Relaxed structures from a DFT study of interstitial Ru in ZrO2 (P21/c)

They can include metastable forms and reference structures, such as a clean host or a free molecule. Learned potentials proposed many of the starting structures, and made any amorphous part.

A periodic cell (O48RuZr24, charge +1, net moment 1 μB), relaxed in HSE06:
73
Lattice="6.0144 -5.2253 -5.2696 6.0144 5.2253 -5.2696 3.4302 0 10.5104" pbc="T T T"
O 8.503 0.853 -7.078
Zr 10.214 -0.224 -6.755
Zr 7.326 2.372 -6.396
Zr 7.319 -2.807 -6.348
O 9.061 -1.754 -6.051
O 10.94 1.261 -5.36
O 6.259 -1.26 -5.191
O 11.408 -1.266 -5.142
O 6.221 3.944 -5.132
O 8.14 1.756 -4.497
O 8.053 -3.443 -4.382
Zr 9.874 -2.374 -4.152
Zr 9.886 2.806 -4.201
Zr 6.992 0.223 -3.799
Zr 12.096 0.216 -3.738
Zr 6.723 -5.031 -3.587
O 8.703 -0.846 -3.475
O 5.42 1.342 -2.807
O 10.521 1.352 -2.762
O 5.264 -3.848 -2.689
O 5.923 -1.381 -2.595
O 10.988 -1.351 -2.524
O 5.767 3.877 -2.477
O 2.63 0.932 -1.861
O 7.64 -4.386 -1.795
O 7.679 0.856 -1.839
O 12.832 0.866 -1.829
Zr 4.463 -0.199 -1.698
Zr 9.414 -0.217 -1.535
Zr 14.555 -0.215 -1.542
Zr 6.512 -2.831 -1.083
Zr 6.535 2.402 -1.102
O 3.126 -1.769 -0.888
O 8.255 -1.764 -0.836
O 8.241 3.487 -0.827
O 4.959 1.278 -0.148
O 10.075 1.269 -0.143
Ru 2.597 0.011 -0.004
O 5.462 -1.285 0.059
O 10.555 -1.271 0.102
O 7.259 -3.482 0.819
O 7.256 1.751 0.797
O 12.38 1.755 0.789
Zr 8.99 -2.397 1.089
Zr 8.984 2.834 1.085
Zr 6.074 0.212 1.5
Zr 11.217 0.215 1.494
O 2.548 -0.926 1.844
O 7.801 -0.866 1.784
O 12.945 -0.865 1.803
O 7.813 4.353 1.815
O 9.677 -3.895 2.526
O 4.475 1.336 2.491
O 9.643 1.349 2.481
O 10.11 -1.354 2.722
O 4.942 -1.333 2.701
O 10.141 3.887 2.741
O 6.805 0.871 3.41
Zr 3.399 -0.21 3.727
Zr 8.536 -0.218 3.696
Zr 5.628 -2.832 4.14
Zr 5.631 2.388 4.143
O 7.356 -1.743 4.41
O 7.356 3.475 4.431
O 4.062 1.259 5.139
O 9.225 1.265 5.1
O 9.158 -3.945 5.165
O 4.54 -1.262 5.36
O 6.38 1.727 6.049
Zr 8.109 -2.402 6.308
Zr 8.081 2.823 6.331
Zr 5.201 0.208 6.772
O 6.973 -0.852 7.029

A periodic cell (O48RuZr24), relaxed in HSE06:
73
Lattice="6.0144 -5.2253 -5.2696 6.0144 5.2253 -5.2696 3.4302 0 10.5104" pbc="T T T"
O 8.518 0.88 -7.067
Zr 10.23 -0.226 -6.764
Zr 7.336 2.403 -6.366
Zr 7.323 -2.842 -6.314
O 9.063 -1.758 -6.061
O 10.93 1.274 -5.373
O 6.243 -1.26 -5.19
O 11.411 -1.257 -5.159
O 6.111 3.882 -5.127
O 8.139 1.78 -4.481
O 7.96 -3.309 -4.3
Zr 9.844 -2.425 -4.188
Zr 6.999 0.216 -3.802
Zr 6.741 -5.076 -3.677
Zr 12.081 0.208 -3.749
O 8.728 -0.816 -3.493
O 5.424 1.326 -2.821
O 10.524 1.358 -2.768
O 5.267 -3.866 -2.706
O 5.921 -1.384 -2.589
O 10.984 -1.361 -2.535
O 5.768 3.859 -2.489
O 2.658 0.968 -1.872
O 7.63 -4.419 -1.796
O 7.692 0.852 -1.846
O 12.822 0.86 -1.836
Zr 4.451 -0.197 -1.674
Zr 9.42 -0.227 -1.551
Zr 14.538 -0.232 -1.535
Zr 6.522 -2.856 -1.113
Zr 6.557 2.404 -1.121
O 8.263 -1.779 -0.853
O 3.081 -1.668 -0.819
O 8.273 3.476 -0.829
O 5.076 1.286 -0.175
O 10.079 1.26 -0.144
O 5.475 -1.296 0.058
O 10.552 -1.278 0.103
Ru 2.661 0.195 0.065
O 7.256 -3.493 0.81
O 12.375 1.748 0.791
O 7.296 1.751 0.807
Zr 3.885 -2.387 1.072
Zr 8.991 -2.409 1.089
Zr 8.997 2.83 1.091
Zr 6.091 0.219 1.488
Zr 11.21 0.213 1.504
O 2.579 -0.894 1.844
O 7.804 -0.876 1.778
O 12.926 -0.879 1.812
O 7.808 4.351 1.807
O 9.669 -3.909 2.53
O 4.495 1.333 2.499
O 9.653 1.347 2.487
O 10.108 -1.364 2.723
O 4.952 -1.334 2.703
O 10.131 3.885 2.749
O 6.82 0.868 3.399
Zr 3.396 -0.205 3.725
Zr 8.546 -0.226 3.698
Zr 5.629 -2.837 4.142
Zr 5.617 2.377 4.129
O 7.35 -1.742 4.414
O 7.307 3.472 4.422
O 4.043 1.256 5.144
O 9.236 1.253 5.094
O 9.096 -3.955 5.153
O 4.555 -1.26 5.37
O 6.37 1.688 6.023
Zr 8.116 -2.413 6.32
Zr 8.052 2.8 6.343
Zr 5.2 0.201 6.791
O 6.957 -0.884 7.059

A periodic cell (O48RuZr24, charge -1, net moment 1 μB), relaxed in HSE06:
73
Lattice="6.0144 -5.2253 -5.2696 6.0144 5.2253 -5.2696 3.4302 0 10.5104" pbc="T T T"
O 8.545 0.851 -7.092
Zr 10.313 -0.279 -6.843
Zr 7.364 -2.868 -6.384
Zr 7.349 2.387 -6.373
O 9.153 -1.89 -6.229
O 10.913 1.281 -5.427
O 11.646 -1.375 -5.274
O 6.228 -1.3 -5.161
O 6.24 3.98 -5.206
O 8.121 -3.512 -4.527
Ru 9.346 0.329 -4.395
Zr 9.907 -2.358 -4.271
O 7.903 1.979 -4.346
Zr 12.034 0.142 -3.774
Zr 6.836 0.173 -3.704
O 8.455 -1.146 -3.329
O 5.369 -3.897 -2.78
O 10.511 1.393 -2.761
O 5.306 1.336 -2.747
O 5.871 3.849 -2.604
O 5.771 -1.367 -2.501
O 11.012 -1.37 -2.491
O 12.826 0.852 -1.859
O 7.68 -4.343 -1.845
O 2.489 0.797 -1.833
O 7.677 0.799 -1.834
Zr 9.403 -0.281 -1.559
Zr 14.551 -0.238 -1.583
Zr 4.244 -0.221 -1.529
Zr 6.532 2.371 -1.162
Zr 6.496 -2.85 -1.098
O 8.303 3.429 -0.895
O 3.078 -1.762 -0.817
O 8.199 -1.748 -0.767
O 4.957 1.242 -0.141
O 10.09 1.222 -0.14
O 5.398 -1.26 0.119
O 10.535 -1.306 0.108
O 7.236 -3.53 0.785
O 7.298 1.689 0.763
O 12.391 1.721 0.783
Zr 8.952 -2.42 1.093
Zr 3.81 -2.287 1.119
Zr 8.992 2.802 1.062
Zr 0.914 0.241 1.488
Zr 6.078 0.234 1.512
Zr 11.213 0.19 1.507
O 7.78 -0.911 1.826
O 12.952 -0.888 1.759
O 2.678 -0.769 1.794
O 7.798 4.294 1.793
O 9.642 -3.909 2.482
O 9.651 1.317 2.483
O 4.534 1.355 2.502
O 10.117 -1.366 2.728
O 4.969 -1.324 2.748
O 10.124 3.846 2.717
O 6.841 0.868 3.421
Zr 3.4 -0.199 3.717
Zr 8.548 -0.246 3.711
Zr 5.633 -2.853 4.142
Zr 5.638 2.369 4.148
O 7.346 -1.759 4.428
O 7.362 3.465 4.424
O 9.192 -3.964 5.105
O 4.062 1.25 5.132
O 9.19 1.242 5.099
O 4.549 -1.287 5.367
O 6.391 1.72 6.062
Zr 8.101 -2.421 6.337
Zr 8.134 2.825 6.316
Zr 5.209 0.193 6.767
O 6.934 -0.888 7.046

A periodic cell (O48RuZr24, charge -2), relaxed in HSE06:
73
Lattice="6.0144 -5.2253 -5.2696 6.0144 5.2253 -5.2696 3.4302 0 10.5104" pbc="T T T"
O 8.543 0.903 -7.169
Zr 10.233 -0.287 -6.81
Zr 7.367 -2.882 -6.396
Zr 7.355 2.387 -6.372
O 9.202 -2.008 -6.316
O 10.89 1.284 -5.391
O 11.647 -1.376 -5.261
O 6.226 -1.325 -5.173
O 6.237 3.973 -5.193
O 8.104 -3.508 -4.529
Ru 9.307 0.314 -4.411
O 7.922 1.975 -4.36
Zr 9.893 -2.343 -4.299
Zr 6.86 0.161 -3.739
Zr 12.008 0.155 -3.748
O 8.459 -1.145 -3.326
O 5.366 -3.894 -2.762
O 5.301 1.335 -2.749
O 10.621 1.477 -2.652
O 5.854 3.855 -2.593
O 5.776 -1.372 -2.499
O 11.034 -1.363 -2.491
O 7.687 0.823 -1.851
O 7.683 -4.332 -1.847
O 2.466 0.747 -1.821
O 12.864 0.855 -1.838
Zr 9.417 -0.243 -1.601
Zr 14.542 -0.245 -1.584
Zr 4.246 -0.234 -1.529
Zr 6.517 2.374 -1.168
Zr 6.495 -2.849 -1.088
O 8.297 3.436 -0.893
O 3.089 -1.771 -0.814
O 8.197 -1.734 -0.777
O 4.963 1.223 -0.142
O 10.086 1.231 -0.116
O 5.405 -1.271 0.125
O 10.539 -1.31 0.093
O 7.239 -3.529 0.778
O 7.29 1.686 0.761
O 12.413 1.713 0.772
Zr 8.948 -2.408 1.075
Zr 3.82 -2.321 1.146
Zr 8.974 2.802 1.063
Zr 0.904 0.235 1.503
Zr 6.065 0.233 1.516
Zr 11.204 0.199 1.487
O 12.935 -0.891 1.747
O 7.778 -0.912 1.824
O 2.666 -0.781 1.799
O 7.794 4.293 1.794
O 9.648 -3.903 2.477
O 9.633 1.316 2.482
O 4.532 1.372 2.499
O 10.121 -1.36 2.722
O 10.122 3.838 2.715
O 4.971 -1.278 2.758
O 6.84 0.873 3.42
Zr 3.394 -0.198 3.713
Zr 8.553 -0.24 3.705
Zr 5.634 2.373 4.147
Zr 5.651 -2.826 4.171
O 7.363 -1.741 4.428
O 7.366 3.454 4.428
O 9.194 -3.978 5.111
O 4.06 1.249 5.127
O 9.191 1.239 5.094
O 4.545 -1.284 5.376
O 6.385 1.711 6.069
Zr 8.114 -2.427 6.342
Zr 8.126 2.826 6.335
Zr 5.21 0.189 6.771
O 6.935 -0.9 7.043

A periodic cell (O48RuZr24, charge +5, net moment 1 μB), relaxed in HSE06:
73
Lattice="6.0144 -5.2253 -5.2696 6.0144 5.2253 -5.2696 3.4302 0 10.5104" pbc="T T T"
O 8.467 0.86 -7.049
Zr 10.135 -0.264 -6.753
O 9.007 -1.834 -6.081
O 10.945 1.199 -5.346
O 6.722 4.266 -5.292
O 11.357 -1.373 -5.195
O 6.229 -1.206 -5.217
O 8.167 1.827 -4.482
O 8.046 -3.582 -4.434
Zr 9.982 2.66 -4.178
Zr 9.868 -2.39 -4.129
Zr 7.039 0.257 -3.81
Zr 12.11 0.15 -3.746
Zr 6.553 -4.932 -3.553
O 8.707 -0.867 -3.514
O 10.54 1.304 -2.752
O 5.395 1.33 -2.731
O 5.18 -3.82 -2.65
O 5.98 -1.413 -2.643
O 5.765 3.889 -2.562
O 11.006 -1.357 -2.527
O 7.652 -4.405 -1.896
O 7.673 0.84 -1.866
O 12.849 0.873 -1.862
Zr 4.607 -0.3 -1.74
O 2.438 0.769 -1.661
Zr 14.562 -0.167 -1.603
Zr 9.408 -0.231 -1.536
Zr 6.607 2.459 -1.164
Zr 6.552 -2.863 -1.065
O 3.113 -1.65 -0.86
O 8.25 3.482 -0.938
O 8.266 -1.783 -0.84
O 10.038 1.263 -0.147
O 5.482 -1.357 0.04
Ru 2.572 -0.004 -0.012
O 4.437 0.952 -0.002
O 10.566 -1.27 0.095
O 7.075 1.735 0.706
O 7.285 -3.547 0.78
O 12.338 1.776 0.788
Zr 8.965 -2.384 1.073
Zr 8.943 2.783 1.058
Zr 11.196 0.224 1.484
O 2.707 -0.776 1.637
Zr 6.042 0.16 1.551
O 7.755 -0.88 1.81
O 12.931 -0.846 1.813
O 7.797 4.305 1.798
O 9.69 -3.873 2.511
O 9.598 1.35 2.475
O 4.475 1.357 2.555
O 4.899 -1.36 2.707
O 10.064 -1.311 2.7
O 10.115 3.861 2.662
O 6.792 0.912 3.42
Zr 8.494 -0.157 3.694
Zr 3.446 -0.147 3.747
Zr 5.624 -2.848 4.145
Zr 10.622 -2.667 4.126
Zr 10.736 2.383 4.077
Zr 5.646 2.435 4.16
O 7.305 -1.686 4.437
O 7.514 3.483 4.512
O 4.094 1.261 5.142
O 9.247 1.366 5.142
O 9.108 -3.875 5.177
O 4.481 -1.268 5.345
O 6.34 1.737 6.156
Zr 8.037 -2.369 6.282
Zr 7.983 2.759 6.382
Zr 5.129 0.14 6.74
O 6.938 -0.827 7.113

A periodic cell (O48RuZr24, charge +6), relaxed in DD-RSH-CAM:
73
Lattice="6.0144 -5.2253 -5.2696 6.0144 5.2253 -5.2696 3.4302 0 10.5104" pbc="T T T"
O 8.488 0.868 -7.053
Zr 10.134 -0.281 -6.747
O 8.996 -1.844 -6.054
O 10.991 1.185 -5.346
O 6.783 4.312 -5.289
O 11.349 -1.395 -5.193
O 6.212 -1.187 -5.207
O 8.207 1.839 -4.5
O 8.044 -3.601 -4.425
Zr 10.033 2.617 -4.192
Zr 9.874 -2.383 -4.113
Zr 7.067 0.279 -3.804
Zr 12.136 0.137 -3.744
Zr 6.502 -4.889 -3.558
O 8.713 -0.871 -3.499
O 10.586 1.296 -2.76
O 5.408 1.321 -2.701
O 5.167 -3.803 -2.641
O 6.021 -1.423 -2.641
O 5.779 3.903 -2.577
O 11.01 -1.352 -2.511
O 7.673 -4.406 -1.952
O 7.721 0.882 -1.905
O 12.89 0.908 -1.894
Zr 4.683 -0.34 -1.725
Zr 14.565 -0.162 -1.609
O 2.359 0.717 -1.573
Zr 9.423 -0.226 -1.53
Zr 6.643 2.483 -1.178
Zr 6.603 -2.878 -1.049
O 3.144 -1.627 -0.855
O 8.256 3.523 -0.921
O 8.276 -1.759 -0.807
O 10.06 1.271 -0.157
O 5.513 -1.379 0.045
Ru 2.588 0.001 -0.004
O 4.394 0.908 0.009
O 10.572 -1.272 0.116
O 7.346 -3.596 0.747
O 7.084 1.706 0.664
O 12.355 1.759 0.765
Zr 8.984 -2.378 1.088
Zr 8.955 2.776 1.064
Zr 11.21 0.225 1.488
O 2.802 -0.728 1.56
Zr 6.068 0.159 1.57
O 7.79 4.263 1.837
O 7.742 -0.91 1.855
O 12.915 -0.879 1.86
O 9.739 -3.876 2.52
O 9.622 1.351 2.47
O 4.496 1.356 2.552
O 4.874 -1.35 2.706
O 10.047 -1.297 2.717
O 10.121 3.867 2.676
O 6.827 0.959 3.393
Zr 8.497 -0.138 3.703
Zr 3.467 -0.125 3.767
Zr 5.634 -2.848 4.14
Zr 10.599 -2.62 4.148
Zr 10.759 2.383 4.073
Zr 5.663 2.449 4.164
O 7.272 -1.632 4.48
O 7.53 3.516 4.563
O 4.127 1.263 5.138
O 9.105 -3.847 5.183
O 9.282 1.394 5.154
O 4.477 -1.264 5.36
O 6.362 1.704 6.153
Zr 8.015 -2.348 6.276
Zr 7.976 2.741 6.406
Zr 5.136 0.125 6.731
O 6.945 -0.82 7.178

A periodic cell (O48RuZr24, charge +5, net moment 3 μB), relaxed in DD-RSH-CAM:
73
Lattice="6.0144 -5.2253 -5.2696 6.0144 5.2253 -5.2696 3.4302 0 10.5104" pbc="T T T"
O 8.488 0.893 -7.084
Zr 10.121 -0.267 -6.737
O 8.98 -1.794 -6.034
O 10.954 1.195 -5.343
O 6.78 4.344 -5.291
O 11.34 -1.397 -5.183
O 6.22 -1.202 -5.22
O 8.011 -3.614 -4.472
O 8.194 1.787 -4.528
Zr 9.979 2.674 -4.16
Zr 9.852 -2.386 -4.129
Zr 7.053 0.26 -3.826
Zr 12.107 0.157 -3.746
Zr 6.572 -4.94 -3.486
O 8.686 -0.9 -3.479
O 10.551 1.305 -2.752
O 5.406 1.327 -2.741
O 5.191 -3.821 -2.645
O 5.968 -1.411 -2.648
O 5.753 3.89 -2.552
O 10.987 -1.358 -2.523
O 7.657 -4.377 -1.875
O 7.706 0.879 -1.912
O 12.854 0.885 -1.887
Zr 4.588 -0.292 -1.807
O 2.44 0.792 -1.713
Zr 14.553 -0.151 -1.608
Zr 9.411 -0.23 -1.533
Zr 6.635 2.463 -1.174
Zr 6.545 -2.847 -1.035
O 8.237 3.51 -0.903
O 8.247 -1.747 -0.808
O 3.149 -1.618 -0.822
O 10.043 1.265 -0.149
Ru 2.573 -0.004 -0.012
O 4.379 0.874 -0.002
O 5.486 -1.371 0.059
O 10.561 -1.273 0.096
O 7.068 1.702 0.668
O 7.301 -3.563 0.772
O 12.357 1.739 0.755
Zr 8.966 -2.382 1.073
Zr 8.944 2.788 1.07
Zr 11.193 0.223 1.481
Zr 6.051 0.143 1.556
O 2.705 -0.799 1.689
O 7.75 -0.893 1.835
O 7.772 4.275 1.824
O 12.898 -0.886 1.859
O 9.686 -3.881 2.492
O 4.49 1.358 2.539
O 9.617 1.351 2.471
O 4.903 -1.352 2.725
O 10.053 -1.312 2.699
O 10.099 3.86 2.678
O 6.817 0.943 3.393
Zr 8.497 -0.164 3.693
Zr 3.445 -0.147 3.739
Zr 5.624 -2.851 4.145
Zr 10.625 -2.681 4.108
Zr 5.646 2.43 4.147
Zr 10.752 2.379 4.077
O 7.289 -1.67 4.445
O 7.522 3.516 4.55
O 4.112 1.267 5.122
O 9.264 1.39 5.131
O 9.103 -3.862 5.158
O 4.463 -1.274 5.365
O 6.353 1.708 6.121
Zr 8.045 -2.386 6.252
Zr 7.955 2.755 6.391
Zr 5.13 0.14 6.748
O 6.933 -0.856 7.092

A periodic cell (O48RuZr24, charge +4, net moment 2 μB), relaxed in DD-RSH-CAM:
73
Lattice="6.0144 -5.2253 -5.2696 6.0144 5.2253 -5.2696 3.4302 0 10.5104" pbc="T T T"
O 8.498 0.884 -7.097
Zr 10.15 -0.259 -6.762
Zr 7.334 2.381 -6.426
O 8.991 -1.767 -6.049
O 10.957 1.203 -5.358
O 6.725 4.258 -5.287
O 11.349 -1.378 -5.185
O 6.217 -1.21 -5.205
O 8.183 1.76 -4.514
O 8.03 -3.538 -4.439
Zr 9.957 2.681 -4.176
Zr 9.84 -2.388 -4.137
Zr 7.024 0.252 -3.801
Zr 12.106 0.16 -3.747
Zr 6.631 -4.937 -3.547
O 8.676 -0.891 -3.465
O 10.55 1.306 -2.762
O 5.222 -3.831 -2.673
O 5.394 1.323 -2.732
O 5.937 -1.401 -2.62
O 5.765 3.895 -2.561
O 10.986 -1.356 -2.518
O 7.659 -4.384 -1.861
O 7.7 0.882 -1.892
O 12.857 0.878 -1.881
Zr 4.528 -0.295 -1.746
O 2.439 0.808 -1.718
Zr 14.569 -0.166 -1.601
Zr 9.406 -0.23 -1.536
Zr 6.604 2.456 -1.164
Zr 6.537 -2.851 -1.054
O 3.129 -1.695 -0.854
O 8.228 3.5 -0.901
O 8.24 -1.748 -0.808
O 10.053 1.266 -0.153
Ru 2.572 -0.004 -0.012
O 4.433 0.96 -0.006
O 5.467 -1.355 0.062
O 10.551 -1.273 0.101
O 7.085 1.71 0.684
O 7.287 -3.549 0.777
O 12.364 1.741 0.757
Zr 8.958 -2.38 1.079
Zr 8.945 2.791 1.063
Zr 6.035 0.158 1.549
Zr 11.198 0.223 1.484
O 2.706 -0.815 1.695
O 7.747 -0.885 1.829
O 12.905 -0.888 1.839
O 7.776 4.282 1.819
O 9.679 -3.876 2.491
O 9.618 1.349 2.466
O 4.49 1.355 2.55
O 4.91 -1.356 2.726
O 10.054 -1.313 2.709
O 10.1 3.863 2.668
O 6.814 0.935 3.399
Zr 3.438 -0.158 3.737
Zr 8.498 -0.168 3.694
Zr 5.632 -2.853 4.138
Zr 10.647 -2.688 4.123
Zr 5.645 2.427 4.154
O 7.302 -1.683 4.44
O 7.505 3.508 4.533
O 4.109 1.265 5.128
O 9.255 1.37 5.132
O 9.122 -3.878 5.155
O 4.467 -1.272 5.359
O 6.362 1.719 6.119
Zr 8.052 -2.382 6.271
Zr 7.986 2.762 6.381
Zr 5.137 0.151 6.75
O 6.931 -0.848 7.078

A periodic cell (O48RuZr24, charge +3, net moment 1 μB), relaxed in DD-RSH-CAM:
73
Lattice="6.0144 -5.2253 -5.2696 6.0144 5.2253 -5.2696 3.4302 0 10.5104" pbc="T T T"
O 8.503 0.881 -7.109
Zr 10.165 -0.247 -6.764
Zr 7.336 2.38 -6.424
O 9.001 -1.749 -6.045
O 10.948 1.218 -5.359
O 6.656 4.202 -5.266
O 11.355 -1.358 -5.172
O 6.226 -1.225 -5.204
O 8.173 1.742 -4.518
O 8.038 -3.51 -4.429
Zr 9.92 2.73 -4.176
Zr 9.838 -2.387 -4.139
Zr 7.009 0.24 -3.799
Zr 12.098 0.179 -3.745
Zr 6.69 -4.97 -3.544
O 8.671 -0.889 -3.454
O 5.403 1.329 -2.754
O 10.541 1.325 -2.767
O 5.247 -3.842 -2.68
O 5.913 -1.39 -2.613
O 10.981 -1.353 -2.515
O 5.757 3.889 -2.539
O 7.693 0.883 -1.881
O 12.851 0.875 -1.874
O 7.658 -4.368 -1.824
O 2.526 0.85 -1.797
Zr 4.469 -0.262 -1.749
Zr 14.577 -0.172 -1.592
Zr 9.4 -0.228 -1.536
Zr 6.513 -2.837 -1.061
Zr 6.576 2.436 -1.146
O 3.121 -1.722 -0.865
O 8.208 3.491 -0.876
O 8.231 -1.74 -0.805
O 10.057 1.266 -0.153
Ru 2.572 -0.004 -0.012
O 4.503 1.016 -0.027
O 5.45 -1.339 0.068
O 10.547 -1.273 0.101
O 7.103 1.715 0.704
O 7.275 -3.532 0.787
O 12.373 1.733 0.753
Zr 8.956 -2.382 1.079
Zr 8.944 2.801 1.065
Zr 6.027 0.165 1.54
Zr 11.204 0.22 1.484
O 2.619 -0.857 1.773
O 7.753 -0.882 1.821
O 12.912 -0.89 1.829
O 7.776 4.293 1.819
O 9.675 -3.886 2.495
O 9.623 1.345 2.463
O 4.483 1.35 2.545
O 4.915 -1.346 2.723
O 10.063 -1.332 2.714
O 10.106 3.868 2.672
O 6.814 0.924 3.399
Zr 3.418 -0.176 3.733
Zr 8.506 -0.186 3.693
Zr 5.633 -2.851 4.139
Zr 10.684 -2.737 4.124
Zr 5.646 2.417 4.152
O 7.315 -1.7 4.431
O 7.486 3.503 4.513
O 9.14 -3.893 5.149
O 4.107 1.266 5.131
O 9.249 1.351 5.12
O 4.468 -1.273 5.356
O 6.381 1.727 6.093
Zr 8.077 -2.396 6.278
Zr 8.014 2.782 6.363
Zr 5.157 0.169 6.754
O 6.931 -0.865 7.041

A periodic cell (O48RuZr24, charge +2), relaxed in DD-RSH-CAM:
73
Lattice="6.0144 -5.2253 -5.2696 6.0144 5.2253 -5.2696 3.4302 0 10.5104" pbc="T T T"
O 8.615 1.035 -7.156
Zr 10.234 -0.191 -6.784
Zr 7.375 -2.825 -6.409
Zr 7.375 2.441 -6.359
O 9.002 -1.615 -5.972
O 10.972 1.332 -5.402
O 6.254 -1.264 -5.128
O 11.385 -1.221 -5.132
O 6.204 3.963 -5.105
O 8.206 1.656 -4.559
O 8.216 -3.662 -4.505
Zr 9.858 -2.269 -4.169
Zr 9.883 2.697 -4.101
Zr 6.972 0.233 -3.775
Zr 12.153 0.22 -3.74
O 8.609 -0.938 -3.359
O 5.369 -3.895 -2.764
O 5.427 1.345 -2.846
O 10.568 1.27 -2.751
O 5.823 -1.361 -2.517
O 10.948 -1.392 -2.499
O 5.78 3.895 -2.477
O 2.598 1.04 -1.984
O 7.721 -4.299 -1.884
O 12.904 0.938 -1.895
O 7.746 0.968 -1.903
Zr 4.286 -0.153 -1.747
Zr 9.406 -0.22 -1.507
Zr 14.568 -0.204 -1.534
Zr 6.551 -2.859 -1.129
Zr 6.535 2.401 -1.131
O 8.156 -1.643 -0.731
O 8.166 3.559 -0.725
O 2.972 -1.4 -0.629
O 4.896 1.346 -0.277
O 10.106 1.277 -0.129
O 10.529 -1.27 0.13
O 5.267 -1.173 0.242
O 7.304 -3.539 0.739
Ru 3.639 0.087 0.718
O 7.28 1.685 0.734
O 12.47 1.66 0.731
Zr 8.992 -2.388 1.095
Zr 8.985 2.827 1.123
Zr 11.232 0.245 1.522
Zr 0.821 0.19 1.573
Zr 6.215 0.211 1.575
O 7.803 -0.95 1.912
O 12.893 -0.928 1.895
O 7.765 4.275 1.894
O 2.507 -1.058 1.959
O 4.424 1.231 2.288
O 9.663 -3.882 2.467
O 9.676 1.347 2.495
O 4.915 -1.399 2.844
O 10.12 -1.332 2.766
O 10.106 3.908 2.774
O 6.844 0.936 3.4
Zr 3.391 -0.27 3.8
Zr 8.585 -0.22 3.766
Zr 5.672 -2.852 4.174
Zr 5.69 2.428 4.184
O 7.347 -1.68 4.497
O 7.317 3.575 4.519
O 9.279 -3.932 5.119
O 4.106 1.283 5.077
O 9.284 1.302 5.088
O 4.488 -1.273 5.425
O 6.439 1.687 5.99
Zr 8.12 -2.4 6.329
Zr 8.088 2.853 6.363
Zr 5.19 0.243 6.753
O 6.86 -0.958 7.079

A periodic cell (O48RuZr24, charge +1, net moment 1 μB), relaxed in DD-RSH-CAM:
73
Lattice="6.0144 -5.2253 -5.2696 6.0144 5.2253 -5.2696 3.4302 0 10.5104" pbc="T T T"
O 8.519 0.875 -7.108
Zr 10.206 -0.223 -6.755
Zr 7.338 2.368 -6.399
Zr 7.321 -2.802 -6.35
O 9.046 -1.725 -6.031
O 10.958 1.264 -5.371
O 6.242 -1.265 -5.182
O 11.39 -1.267 -5.13
O 6.199 3.944 -5.118
O 8.155 1.726 -4.518
O 8.059 -3.445 -4.405
Zr 9.865 -2.367 -4.152
Zr 9.884 2.8 -4.202
Zr 6.994 0.222 -3.796
Zr 12.105 0.217 -3.739
Zr 6.732 -5.027 -3.592
O 8.685 -0.87 -3.445
O 5.426 1.338 -2.816
O 10.542 1.35 -2.776
O 5.279 -3.855 -2.702
O 5.911 -1.377 -2.584
O 10.969 -1.348 -2.511
O 5.761 3.885 -2.467
O 2.625 0.937 -1.857
O 7.7 0.893 -1.87
O 12.854 0.895 -1.859
O 7.659 -4.359 -1.827
Zr 4.459 -0.205 -1.697
Zr 9.406 -0.219 -1.535
Zr 14.55 -0.22 -1.541
Zr 6.516 -2.83 -1.087
Zr 6.54 2.395 -1.1
O 3.123 -1.77 -0.869
O 8.234 -1.731 -0.806
O 8.221 3.518 -0.802
O 4.981 1.277 -0.161
O 10.095 1.27 -0.158
Ru 2.589 0.006 -0.004
O 5.448 -1.29 0.074
O 10.537 -1.272 0.118
O 7.278 -3.514 0.786
O 7.283 1.72 0.766
O 12.401 1.724 0.76
Zr 8.98 -2.393 1.089
Zr 8.981 2.836 1.087
Zr 6.08 0.218 1.499
Zr 11.225 0.218 1.494
O 2.552 -0.934 1.843
O 7.778 -0.896 1.815
O 12.928 -0.899 1.833
O 7.794 4.322 1.844
O 9.694 -3.896 2.51
O 4.49 1.334 2.476
O 9.663 1.346 2.469
O 10.089 -1.352 2.736
O 4.923 -1.332 2.717
O 10.125 3.889 2.755
O 6.823 0.902 3.381
Zr 3.395 -0.209 3.729
Zr 8.526 -0.219 3.697
Zr 5.637 -2.834 4.14
Zr 5.635 2.385 4.141
O 7.338 -1.712 4.443
O 7.33 3.506 4.463
O 4.078 1.264 5.125
O 9.244 1.266 5.086
O 9.17 -3.938 5.153
O 4.523 -1.267 5.374
O 6.397 1.7 6.027
Zr 8.102 -2.397 6.314
Zr 8.075 2.826 6.329
Zr 5.207 0.207 6.77
O 6.954 -0.875 7.058
